Crystal record: YGa6As7 (R3m)

This crystal was modelled from InGa6N7 (R3m; itself made from GaN by substitution) by replacing N by As, then replacing In by Y.

Method
Structure relaxed by HSE06 in the program VASP. Relaxed separately: r2SCAN (VASP) and the machine-learned potential PET-OMat-S+D3(BJ).

Computing times, on virtual CPUs of a shared Intel Xeon server
Method | k-points | One run
HSE06 (VASP) | 3×3×3 | 18 min on 16 CPUs
r2SCAN (VASP) | 7×7×7 | 3.6 min on 8 CPUs
TM (VASP) | 7×7×7 | 6.3 min on 4 CPUs
PET-OMat-S+D3(BJ) | n/a | under 1 s on 1 CPU
One run is the wall time to compute the 14-atom cell from scratch, at fixed geometry with those k-points, plus any analysis of its bands, orbitals and charges, which differs between methods. Semilocal runs correct the energies, forces and stresses of HSE06 (VASP) for a coarse k-mesh, and a single run's time leaves them out.

A machine-learned potential finds that this structure, once disturbed, distorts and gains at least 33 meV per atom. The HSE06 k-mesh is coarse, which can put its gap about 0.1 eV off.

Structure
The crystal is trigonal (R3m). Its primitive cell in POSCAR format:
YGa6As7
1.0
-2.029 3.5143 0
-4.058 0 0
0 -2.3429 23.7727
As Ga Y
7 6 1
Direct
0.3691 0.3154 0.0537
0.7934 0.6033 0.1901
0.2182 0.8909 0.3273
0.643 0.1785 0.4645
0.0678 0.4661 0.6017
0.4925 0.7537 0.7388
0.9186 0.0407 0.8778
0.4379 0.281 0.1569
0.8625 0.5687 0.2938
0.2874 0.8563 0.431
0.7122 0.1439 0.5682
0.137 0.4315 0.7055
0.5616 0.7192 0.8424
0.9988 0.0006 0.9982

Properties
Band gap (eV): HSE06 gives 1.17, r2SCAN gives 0.74
Formation energy (eV/atom): HSE06 gives −0.532, r2SCAN gives −0.520, PET-OMat-S+D3(BJ) gives −0.344
Volume per atom (Å³): HSE06 gives 24.22, r2SCAN gives 24.15, PET-OMat-S+D3(BJ) gives 24.21
Harmonic-mean electron mass (m_e): r2SCAN gives 0.067

In HSE06 the gap is nearly direct; the valence edge is mainly As p; the conduction edge is mainly Ga s and As s. Local-orbital vdW-DF-C09 in the program SIESTA disagrees on the band gap, giving 0.33 eV. PBEsol in the program VASP disagrees on the band gap, giving 0.34 eV.

Stability
At 0 K, PET-OMat-S+D3(BJ) finds a vibration that is very soft or unstable.